Computed properties of MgZn5Se6 (Pmm2)

MgZn5Se6 was built from MgZn5Te6 (Pmm2; itself made from ZnTe by substitution) by replacing Te by Se.

Method
Structure relaxed by PBEsol in the program VASP. Also run on that structure: the hybrid HSE06@PBE (GPAW). Relaxed separately: the machine-learned potential PET-OMAD-S.

Computing times, on virtual CPUs of a shared server
Method | k-points | One run
PBEsol (VASP) | 6×2×5 | not given
r2SCAN (GPAW) | 6×2×5 | 6.6 min on 8 CPUs
HSE06@PBE (GPAW) | 4×1×3 | 3 min on 2 CPUs
PET-OMAD-S | n/a | under 1 s on 1 CPU
One run is the wall time to compute the 12-atom cell from scratch, at fixed geometry with those k-points, plus any analysis of its bands, orbitals and charges, which differs between methods.

Structure
{"space_group": "Pmm2 (No. 25)", "abc_angstrom": [4.019, 12.086, 5.683], "angles": [90, 90, 90], "sites": [["Mg", "1a", 0, 0, 0.4991], ["Zn", "2h", 0.5, 0.172, 0.9999], ["Zn", "2g", 0, 0.3367, 0.5008], ["Zn", "1d", 0.5, 0.5, 0.0011], ["Se", "1c", 0.5, 0, 0.227], ["Se", "2g", 0, 0.1743, 0.7549], ["Se", "2h", 0.5, 0.3355, 0.2539], ["Se", "1b", 0, 0.5, 0.7538]]}

Mg has 4 Se at 2.54 to 2.56 Å; Zn has 4 Se at 2.44 to 2.45 Å.

Properties
Property | Method and value
Band gap (eV) | PBEsol gives 1.39, HSE06@PBE gives 2.51
Formation energy (eV/atom) | PBEsol gives −0.750, PET-OMAD-S gives −0.757
Volume per atom (Å³) | PBEsol gives 23.00, PET-OMAD-S gives 22.97
Mean static permittivity | PBEsol gives 9.7
Bulk modulus (GPa) | PBEsol gives 62, PET-OMAD-S gives 59
Harmonic-mean electron mass (m_e) | PBEsol gives 0.107

In PBEsol the gap is direct; the valence edge is mainly Se p; the conduction edge is mainly Zn s and Se s.

Stability
At 0 K, PBEsol finds no imaginary vibration at the zone centre.